Relaxed structures: IrRh5Pt4

The amount of Ag in IrRh5Pt4 was varied, by putting it in place of one Rh atom (site 2 of 3) in cells of 20 and 10 atoms. In each cell the atoms and the lattice relaxed.

IrRh5Pt4 (P4/mmm), relaxed in SCAN (VASP):
{"group": "P4/mmm", "cell": {"a": 2.704, "c": 19.167}, "sites": [["Ir", "1d", 0.5, 0.5, 0.5], ["Pt", "2h", 0.5, 0.5, 0.1002], ["Pt", "2h", 0.5, 0.5, 0.3009], ["Rh", "1a", 0, 0, 0], ["Rh", "2g", 0, 0, 0.1999], ["Rh", "2g", 0, 0, 0.4039]]}

Ag substituting for Rh (site 2 of 3) in IrRh5Pt4 (P4/mmm), 10% Ag, relaxed in r2SCAN (VASP):
20
Lattice="-2.7363 2.7363 0 -2.7363 -2.7363 0 2.7363 0 19.4807" pbc="T T T"
Pt -1.368 -1.368 1.885
Pt -1.368 1.368 1.885
Rh -2.736 0 3.91
Ag 0 0 3.912
Pt -1.368 -1.368 5.937
Pt -1.368 1.368 5.937
Rh -2.736 0 7.911
Rh 0 0 7.923
Ir -1.368 -1.368 9.767
Ir -1.368 1.368 9.767
Rh -2.736 0 11.627
Rh 0 0 11.629
Pt -1.368 -1.368 13.616
Pt -1.368 1.368 13.616
Rh -2.736 0 15.577
Rh 0 0 15.562
Pt -1.368 -1.368 17.495
Pt -1.368 1.368 17.495
Rh -2.736 0 19.403
Rh 0 0 19.433

Ag substituting for Rh (site 2 of 3) in IrRh5Pt4 (P4/mmm), 10% Ag, relaxed in PBEsol (VASP):
20
Lattice="-2.7178 2.7178 0 -2.7178 -2.7178 0 2.7178 0 19.3336" pbc="T T T"
Pt -1.359 -1.359 1.872
Pt -1.359 1.359 1.872
Rh -2.718 0 3.878
Ag 0 0 3.881
Pt -1.359 -1.359 5.887
Pt -1.359 1.359 5.887
Rh -2.718 0 7.842
Rh 0 0 7.854
Ir -1.359 -1.359 9.692
Ir -1.359 1.359 9.692
Rh -2.718 0 11.545
Rh 0 0 11.546
Pt -1.359 -1.359 13.516
Pt -1.359 1.359 13.516
Rh 0 0 15.446
Rh -2.718 0 15.459
Pt -1.359 -1.359 17.366
Pt -1.359 1.359 17.366
Rh -2.718 0 19.264
Rh 0 0 19.289

Ag substituting for Rh (site 2 of 3) in IrRh5Pt4 (P4/mmm), 10% Ag, relaxed in BEEF-vdW (VASP):
20
Lattice="-2.7687 2.7687 0 -2.7687 -2.7687 0 2.7687 0 19.7298" pbc="T T T"
Pt -1.384 -1.384 1.904
Pt -1.384 1.384 1.904
Rh -2.769 0 3.962
Ag 0 0 3.966
Pt -1.384 -1.384 6.026
Pt -1.384 1.384 6.026
Rh -2.769 0 8.024
Rh 0 0 8.035
Ir -1.384 -1.384 9.896
Ir -1.384 1.384 9.896
Rh -2.769 0 11.773
Rh 0 0 11.773
Pt -1.384 -1.384 13.784
Pt -1.384 1.384 13.784
Rh -2.769 0 15.77
Rh 0 0 15.757
Pt -1.384 -1.384 17.713
Pt -1.384 1.384 17.713
Rh -2.769 0 19.647
Rh 0 0 19.674

Ag substituting for Rh (site 2 of 3) in IrRh5Pt4 (P4/mmm), 20% Ag, relaxed in r2SCAN (VASP):
10
Lattice="2.7413 0 0 0 2.7413 0 0 0 19.6469" pbc="T T T"
Pt 1.371 1.371 1.783
Ag 0 0 3.944
Pt 1.371 1.371 6.101
Rh 0 0 8.05
Ir 1.371 1.371 9.892
Rh 0 0 11.752
Pt 1.371 1.371 13.735
Rh 0 0 15.686
Pt 1.371 1.371 17.6
Rh 0 0 19.516

Ag substituting for Rh (site 2 of 3) in IrRh5Pt4 (P4/mmm), 20% Ag, relaxed in PBEsol (VASP):
10
Lattice="2.7234 0 0 0 2.7234 0 0 0 19.4621" pbc="T T T"
Pt 1.362 1.362 1.782
Ag 0 0 3.905
Pt 1.362 1.362 6.025
Rh 0 0 7.956
Ir 1.362 1.362 9.791
Rh 0 0 11.642
Pt 1.362 1.362 13.608
Rh 0 0 15.542
Pt 1.362 1.362 17.444
Rh 0 0 19.346

Ag substituting for Rh (site 2 of 3) in IrRh5Pt4 (P4/mmm), 20% Ag, relaxed in BEEF-vdW (VASP):
10
Lattice="2.7749 0 0 0 2.7749 0 0 0 19.906" pbc="T T T"
Pt 1.387 1.387 1.795
Ag 0 0 3.998
Pt 1.387 1.387 6.199
Rh 0 0 8.173
Ir 1.387 1.387 10.031
Rh 0 0 11.906
Pt 1.387 1.387 13.912
Rh 0 0 15.886
Pt 1.387 1.387 17.822
Rh 0 0 19.759

Ag substituting for Rh (site 2 of 3) in IrRh5Pt4 (P4/mmm), 20% Ag, relaxed in SCAN (VASP):
10
Lattice="2.7118 0 0 0 2.7118 0 0 0 19.5132" pbc="T T T"
Pt 1.356 1.356 1.757
Ag 0 0 3.903
Pt 1.356 1.356 6.068
Rh 0 0 8.005
Ir 1.356 1.356 9.829
Rh 0 0 11.671
Pt 1.356 1.356 13.646
Rh 0 0 15.583
Pt 1.356 1.356 17.482
Rh 0 0 19.378
